Relaxed structures: Cs3F2Cl

Films of Cs3F2Cl were cut with (10-10) or (11-20) faces. Each has the bulk's composition, and bare surfaces. Indices refer to the conventional cell of the ordered crystal (P-3m1). The in-plane lattice was held at the bulk's, and all atoms relaxed.

Cs3F2Cl (P-3m1), relaxed in r2SCAN+D4:
{"group": "P-3m1", "cell": {"a": 4.422, "c": 11.069}, "sites": [["Cl", "1b", 0, 0, 0.5], ["Cs", "1a", 0, 0, 0], ["Cs", "2d", "1/3", "2/3", 0.2963], ["F", "2d", "1/3", "2/3", 0.8517]]}

The (10-10) surface of Cs3F2Cl (P-3m1), 11.4 Å film, relaxed in r2SCAN+D4:
18
Lattice="4.422 0 0 0 11.0703 0 0 0 23.1389" pbc="T T F"
Cs 0 2.975 6.547
F 0 9.85 7.027
Cl 2.211 5.172 7.369
Cs 2.211 11.001 8.057
Cs 0 7.591 8.675
F 0 1.851 9.05
Cs 2.211 3.336 10.384
F 2.211 9.352 10.36
Cs 0 0 11.569
Cl 0 5.535 11.569
F 2.211 1.718 12.779
Cs 2.211 7.734 12.755
F 0 9.219 14.089
Cs 0 3.479 14.464
Cs 2.211 0.07 15.082
Cl 2.211 5.898 15.77
F 0 1.22 16.112
Cs 0 8.095 16.592

The (11-20) surface of Cs3F2Cl (P-3m1), 11.0 Å film, relaxed in HSE06:
30
Lattice="11.1647 0 0 0 7.7634 0 0 0 21.7805" pbc="T T F"
Cl 5.582 3.882 6.018
Cs 7.934 1.033 6.363
Cs 3.23 6.731 6.363
Cs 0 3.882 6.671
F 1.627 1.343 6.821
F 9.538 6.421 6.821
Cl 5.582 0 8.491
F 9.414 2.509 8.532
Cs 3.481 2.736 8.495
Cs 7.684 5.028 8.495
F 1.75 5.255 8.532
Cs 0 0 8.764
Cs 7.788 1.162 10.89
F 1.737 1.421 10.89
Cs 0 3.882 10.89
Cl 5.582 3.882 10.89
F 9.428 6.343 10.89
Cs 3.377 6.602 10.89
Cs 0 0 13.016
F 9.414 2.509 13.248
F 1.75 5.255 13.248
Cl 5.582 0 13.29
Cs 3.481 2.736 13.286
Cs 7.684 5.028 13.286
F 1.627 1.343 14.96
F 9.538 6.421 14.96
Cs 0 3.882 15.11
Cs 7.934 1.033 15.417
Cs 3.23 6.731 15.417
Cl 5.582 3.882 15.763

The (11-20) surface of Cs3F2Cl (P-3m1), 11.0 Å film, relaxed in PBEsol:
30
Lattice="10.9608 0 0 0 7.6041 0 0 0 21.7805" pbc="T T F"
Cl 5.48 3.802 6.143
Cs 7.788 1.036 6.46
Cs 3.173 6.568 6.46
Cs 0 3.802 6.743
F 1.585 1.306 6.887
F 9.376 6.299 6.887
Cl 5.48 0 8.55
F 9.251 2.456 8.592
Cs 3.402 2.671 8.557
Cs 7.559 4.933 8.557
F 1.71 5.148 8.592
Cs 0 0 8.821
Cs 7.658 1.147 10.89
F 1.729 1.406 10.89
Cs 0 3.802 10.89
Cl 5.48 3.802 10.89
F 9.232 6.198 10.89
Cs 3.302 6.457 10.89
Cs 0 0 12.96
Cl 5.48 0 13.23
F 9.251 2.456 13.188
Cs 3.402 2.671 13.223
Cs 7.559 4.933 13.223
F 1.71 5.148 13.188
F 1.585 1.306 14.893
F 9.376 6.299 14.893
Cs 0 3.802 15.037
Cs 7.788 1.036 15.32
Cs 3.173 6.568 15.32
Cl 5.48 3.802 15.637

The (11-20) surface of Cs3F2Cl (P-3m1), 11.0 Å film, relaxed in r2SCAN:
30
Lattice="11.0959 0 0 0 7.686 0 0 0 21.7805" pbc="T T F"
Cl 5.548 3.843 6.085
Cs 7.906 1.043 6.408
Cs 3.19 6.643 6.408
Cs 0 3.843 6.693
F 1.578 1.325 6.836
F 9.517 6.361 6.836
Cl 5.548 0 8.526
Cs 3.419 2.698 8.544
Cs 7.677 4.988 8.544
F 9.375 2.482 8.587
F 1.721 5.204 8.587
Cs 0 0 8.813
Cs 7.769 1.169 10.89
F 1.755 1.424 10.89
Cs 0 3.843 10.89
Cl 5.548 3.843 10.89
F 9.341 6.262 10.89
Cs 3.327 6.517 10.89
Cs 0 0 12.968
F 9.375 2.482 13.193
Cs 3.419 2.698 13.237
Cs 7.677 4.988 13.237
F 1.721 5.204 13.193
Cl 5.548 0 13.254
F 1.578 1.325 14.945
F 9.517 6.361 14.945
Cs 0 3.843 15.087
Cs 7.906 1.043 15.373
Cs 3.19 6.643 15.373
Cl 5.548 3.843 15.695

The (11-20) surface of Cs3F2Cl (P-3m1), 11.0 Å film, relaxed in r2SCAN+D4:
30
Lattice="11.0703 0 0 0 7.6592 0 0 0 21.7805" pbc="T T F"
Cl 5.535 3.83 6.096
Cs 7.886 1.042 6.411
Cs 3.185 6.617 6.411
Cs 0 3.83 6.692
F 1.573 1.32 6.837
F 9.497 6.339 6.837
Cl 5.535 0 8.535
F 9.355 2.474 8.592
Cs 3.407 2.688 8.551
Cs 7.663 4.971 8.551
F 1.715 5.186 8.592
Cs 0 0 8.82
Cs 7.753 1.167 10.89
F 1.753 1.419 10.89
Cs 0 3.83 10.89
Cl 5.535 3.83 10.89
F 9.317 6.24 10.89
Cs 3.318 6.492 10.89
Cs 0 0 12.961
Cl 5.535 0 13.246
F 9.355 2.474 13.189
Cs 3.407 2.688 13.229
Cs 7.663 4.971 13.229
F 1.715 5.186 13.189
F 1.573 1.32 14.943
F 9.497 6.339 14.943
Cs 0 3.83 15.089
Cs 7.886 1.042 15.37
Cs 3.185 6.617 15.37
Cl 5.535 3.83 15.684
